Relaxed structures: BiGaO3

Films of BiGaO3 with (001) faces were cut to different thicknesses. Each has the bulk's composition, and bare surfaces. Indices refer to the conventional cell of the ordered crystal (C2/m). The in-plane lattice was held at the bulk's, and all atoms relaxed.

The (001) surface of BiGaO3 (C2/m), 6.9 Å film, relaxed in PBE (Quantum ESPRESSO):
10
Lattice="3.2404 0 0 -1.6202 6.1691 0 0 0 17.5676" pbc="T T F"
Bi 0 2.046 6.614
O 1.62 4.131 6.649
O 1.62 0.605 7.053
Ga 0 4.9 7.659
O 0 2.925 8.585
O 1.62 5.205 8.982
Ga 1.62 3.229 9.909
O 1.62 1.356 10.515
O 0 3.999 10.918
Bi 1.62 6.084 10.953

The (001) surface of BiGaO3 (C2/m), 13.8 Å film, relaxed in PBE (Quantum ESPRESSO) (doubtful):
20
Lattice="3.2404 0 0 -1.6202 6.1691 0 0 0 24.4634" pbc="T T F"
Bi 0 2.167 6.602
O 1.62 4.181 6.605
O 1.62 0.709 7.058
Ga 0 5.012 7.647
O 0 3.033 8.592
O 1.62 5.261 8.953
Ga 1.62 3.434 9.84
O 1.62 1.646 10.614
Bi 0 0.2 10.995
O 0 4.105 10.989
Bi 0 3.721 13.468
O 1.62 5.985 13.475
O 1.62 2.275 13.849
Ga 1.62 0.487 14.624
O 0 4.828 15.51
O 0 0.887 15.871
Ga 1.62 5.077 16.817
O 1.62 3.212 17.405
Bi 0 1.753 17.862
O 0 5.908 17.858

The (001) surface of BiGaO3 (C2/m), 20.7 Å film, relaxed in PBE (Quantum ESPRESSO) (doubtful):
30
Lattice="3.2404 0 0 -1.6202 6.1691 0 0 0 31.3592" pbc="T T F"
Bi 0 2.193 6.598
O 1.62 4.197 6.595
O 1.62 0.732 7.054
Ga 0 5.037 7.639
O 0 3.059 8.593
O 1.62 5.285 8.938
Ga 1.62 3.474 9.834
O 1.62 1.703 10.632
Bi 0 0.252 10.986
O 0 4.146 10.993
Bi 0 3.82 13.444
O 1.62 6.045 13.423
O 1.62 2.367 13.829
Ga 1.62 0.589 14.606
O 0 4.939 15.52
O 0 0.942 15.839
Ga 1.62 5.292 16.753
O 1.62 3.514 17.53
Bi 0 2.061 17.916
O 0 6.005 17.936
O 0 1.735 20.366
Bi 0 5.629 20.374
O 1.62 4.178 20.727
Ga 1.62 2.407 21.525
O 1.62 0.596 22.421
O 0 2.822 22.766
Ga 0 0.844 23.72
O 1.62 5.149 24.305
O 1.62 1.685 24.764
Bi 0 3.688 24.761
